Crystal record: YRuRh (Imma)

This crystal was built from YRuNi (Imma) by replacing Ni by Rh.

Method
Structure relaxed by r2SCAN in a DFT program. Relaxed separately: the hybrid HSE06.

Computing times, on virtual CPUs of a shared Intel Xeon server
Method | k-points | One run
r2SCAN | 9×9×9 | 98 s on 1 CPU
r2SCAN+rVV10 | 9×9×9 | 1.9 min on 1 CPU
HSEsol | 7×7×7 | 2.2 min on 4 CPUs
HSE06 | 7×7×7 | 2.1 min on 4 CPUs
One run is the wall time to compute the 6-atom cell from scratch, at fixed geometry with those k-points, plus any analysis of its bands, orbitals and charges, which differs between methods.

The plasma energy is the unscreened one, from the bands' slopes on the Fermi surface, which was sampled on a fine grid of its own, and not on the k-mesh. It is not the plasmon's energy, which is shifted by transitions between bands. Among metals that have been measured, Drude fits to optical data mostly come within 10% of such values for simple and noble metals. They are up to about 40% lower for transition metals and their compounds, and lower still for strongly correlated ones. The mean over directions is a root mean square. The resistivity is only the part that phonons cause in a perfect, ordered crystal, by the Boltzmann equation with harmonic phonons and no thermal expansion. In tests, half of 74 compounds measured 1.1 to 2 times r2SCAN's value, or 1.2 to 2.1 times PBEsol's, in part from their defects. A quarter measured more, carbides often several times as much, and a few about a third less than was computed. The mean over directions is the inverse of the mean conductivity, and is near a polycrystal's value. HSE06 tends to make a metal's bands too wide and its moments too large, so a GGA is often nearer to measurement.

Structure
data_YRuRh
_symmetry_space_group_name_H-M 'Imma'
_symmetry_Int_Tables_number 74
_cell_length_a 5.002
_cell_length_b 5.404
_cell_length_c 7.833
_cell_angle_alpha 90
_cell_angle_beta 90
_cell_angle_gamma 90
loop_
_atom_site_label
_atom_site_fract_x
_atom_site_fract_y
_atom_site_fract_z
Rh1 0 0 0
Y1 0 0.25 0.6206
Ru1 0.25 0.25 0.25

Properties
Method | Formation energy (eV/atom) | Volume per atom (Å³) | Resistivity from phonons at 300 K (mean over directions), in μΩ cm | Drude plasma energy (mean over directions), in eV
r2SCAN | −0.552 | 17.64 | 32.8 | 4.37
HSE06 | −0.617 | 17.47 | n/a | n/a

It has no band gap in r2SCAN, and the states at the Fermi level are mainly Ru d and Rh d. It has none in HSEsol or HSE06 either.

Stability
At 0 K, r2SCAN finds no imaginary vibration in a supercell of 48 atoms.